Relaxed structures: MoW

In MoW, every W atom was replaced by Ti, Fe or In. Each began in the structure of MoW, and the atoms and the lattice relaxed within its symmetry.

MoW (P4/nmm), relaxed in r2SCAN:
{"group": "P4/nmm", "origin": 2, "cell": {"a": 3.159, "c": 6.319}, "sites": [["Mo", "2c", 0.25, 0.25, 0.3754], ["W", "2c", 0.25, 0.25, 0.8741]]}

TiMo (P4/nmm), relaxed in r2SCAN:
{"group": "P4/nmm", "origin": 2, "cell": {"a": 3.144, "c": 6.524}, "sites": [["Mo", "2c", 0.25, 0.25, 0.3851], ["Ti", "2c", 0.25, 0.25, 0.8608]]}

TiMo (P4/nmm), relaxed in PBEsol:
{"group": "P4/nmm", "origin": 2, "cell": {"a": 3.118, "c": 6.448}, "sites": [["Mo", "2c", 0.25, 0.25, 0.3838], ["Ti", "2c", 0.25, 0.25, 0.8628]]}

FeMo (P4/nmm), spin-polarized, not the ground state, relaxed in r2SCAN:
{"group": "P4/nmm", "origin": 2, "cell": {"a": 3.081, "c": 5.828}, "sites": [["Fe", "2c", 0.25, 0.25, 0.8868], ["Mo", "2c", 0.25, 0.25, 0.3701]]}

FeMo (P4/nmm), spin-polarized, not the ground state, relaxed in PBEsol:
{"group": "P4/nmm", "origin": 2, "cell": {"a": 3.036, "c": 5.722}, "sites": [["Fe", "2c", 0.25, 0.25, 0.8846], ["Mo", "2c", 0.25, 0.25, 0.3601]]}

InMo (P4/nmm), relaxed in r2SCAN:
{"group": "P4/nmm", "origin": 2, "cell": {"a": 3.29, "c": 6.957}, "sites": [["In", "2c", 0.25, 0.25, 0.8433], ["Mo", "2c", 0.25, 0.25, 0.4039]]}

InMo (P4/nmm), relaxed in PBEsol:
{"group": "P4/nmm", "origin": 2, "cell": {"a": 3.239, "c": 7.082}, "sites": [["In", "2c", 0.25, 0.25, 0.8408], ["Mo", "2c", 0.25, 0.25, 0.4053]]}

TiMo (P4/nmm), held on the lattice of MoW, relaxed in r2SCAN:
{"group": "P4/nmm", "origin": 2, "cell": {"a": 3.159, "c": 6.319}, "sites": [["Mo", "2c", 0.25, 0.25, 0.382], ["Ti", "2c", 0.25, 0.25, 0.8627]]}

TiMo (P4/nmm), held on the lattice of MoW, relaxed in PBEsol:
{"group": "P4/nmm", "origin": 2, "cell": {"a": 3.141, "c": 6.284}, "sites": [["Mo", "2c", 0.25, 0.25, 0.3814], ["Ti", "2c", 0.25, 0.25, 0.864]]}
